Orthorhombic TmHo2Co2Ge7 from first principles

The starting structure is that of Ho3Co2Si7 (Amm2), with the Ho on one of its sites replaced by Tm, and Si replaced by Ge.

VASP relaxed the atoms and the lattice in PBE, with PBE PAW potentials (Co, Ge_d, Ho_3, Tm_3), a 520 eV cutoff, Gaussian smearing of 0.1 eV and 6×6×6 k-points along the computed cell's own vectors. The spins are collinear and spin–orbit coupling is left out, so no moment has an orbital part. An atom's moment is the part within a sphere round it, so the atoms' moments needn't add up to the cell's.

Computing times, on virtual CPUs of a shared server
Method | k-points | Work | Runs | Total CPU time
PBE (VASP) | 6×6×6 | 1 cell of 12 atoms, relaxed | 6 | 10 h
A total includes any relaxation, mostly from another method's geometry, and further runs for band edges, spin states, other properties or references, whose cells and meshes can differ.

The 4f electrons of Ho are frozen in the core, as in Ho³⁺, so no computed moment includes theirs. By Hund's rules the free ion has 10 μB, from spin and orbit together, and a crystal's field can lower that. The 4f electrons of Tm are frozen in the core, as in Tm³⁺, so no computed moment includes theirs. By Hund's rules the free ion has 7 μB, from spin and orbit together, and a crystal's field can lower that. The PBE formation energy is against the pure elements, each relaxed by the same method, and has no fitted corrections. In a test on known compounds, such values lay typically 0.05 eV per atom from measured enthalpies, and over 0.18 in one case of ten. It doesn't show whether the crystal is stable against other compounds.

The crystal is orthorhombic, Amm2 (No. 38), with a = 4.174 Å, b = 4.169 Å, c = 25.142 Å. These and the sites are of the conventional cell, and the computed one has 12 atoms.

Element | Site | Position | Spin moment in PBE, without the 4f electrons of Ho and Tm (μB)
Co | 2a | 0, 0, 0.6538 | 0.00
Co | 2a | 0, 0, 0.9124 | 0.00
Ge | 2a | 0, 0, 0.3725 | 0.00
Ge | 2a | 0, 0, 0.5627 | 0.00
Ge | 2b | 1/2, 0, 0.8722 | 0.00
Ge | 2a | 0, 0, 0.0031 | 0.00
Ge | 2a | 0, 0, 0.1938 | 0.00
Ge | 2b | 1/2, 0, 0.2832 | 0.00
Ge | 2b | 1/2, 0, 0.6941 | 0.00
Ho | 2b | 1/2, 0, 0.0988 | 0.00
Ho | 2a | 0, 0, 0.7832 | 0.00
Tm | 2b | 1/2, 0, 0.4670 | 0.00

Property | Method and value
Net spin moment of the 12-atom cell, without the 4f electrons of Ho and Tm | PBE gives 0.00 μB
Formation energy | PBE gives −0.584 eV/atom
Volume | PBE gives 18.23 Å³ per atom

In PBE the state given has no atom with a moment of 0.1 μB or more, and no gap or one of under 0.1 eV. Its spins started with sizes of 2.5 μB on Co. The crystal was first relaxed from a start with parallel spins, and two other patterns of signs were then tried at that geometry. Both ended with much the same moments as the first. An order that wasn't tried may lie lower. The relaxation kept the symmetry of the atoms and their starting spins. Any distortions of under 0.02 Å were then averaged out.